Computed properties of Bi2InSbTe6 (R3m)

The starting structure is that of Bi2Te3 (R-3m), with 1/4 of the Bi replaced by In and 1/4 of the Bi replaced by Sb in one ordered arrangement.

PBE+D3(BJ): plane-wave DFT (VASP), gave the structure

Computing times, on virtual CPUs of a shared server
Method | k-points | One run
PBE+D3(BJ) (VASP) | 8×8×8 | 2.7 min on 6 CPUs
One run is the wall time to compute the 10-atom cell from scratch, at fixed geometry with those k-points, plus any analysis of its bands, orbitals and charges, which differs between methods.

The density of states is a broadened average over interpolated bands, and can be 20% or more from the value at the Fermi level itself. The orbitals' densities at the program's own Fermi level add up to more than the PBE+D3(BJ) density of states. Two such values in three are over 10% too low, and some by half.

{"space_group": "R3m (No. 160, hexagonal axes)", "abc_angstrom": [4.327, 4.327, 59.507], "angles": [90, 90, 120], "sites": [["In", "3a", 0, 0, 0.2014], ["Sb", "3a", 0, 0, 0.2987], ["Te", "3a", 0, 0, 0.6039], ["Te", "3a", 0, 0, 0.9982], ["Te", "3a", 0, 0, 0.8933], ["Te", "3a", 0, 0, 0.1052], ["Te", "3a", 0, 0, 0.5029], ["Te", "3a", 0, 0, 0.3957], ["Bi", "3a", 0, 0, 0.6991], ["Bi", "3a", 0, 0, 0.8016]]}

Property | PBE+D3(BJ)
Formation energy (eV/atom) | −0.205
Volume per atom (Å³) | 32.16
Density of states at E_F (states/eV per atom) | 0.06

It has no band gap in PBE+D3(BJ).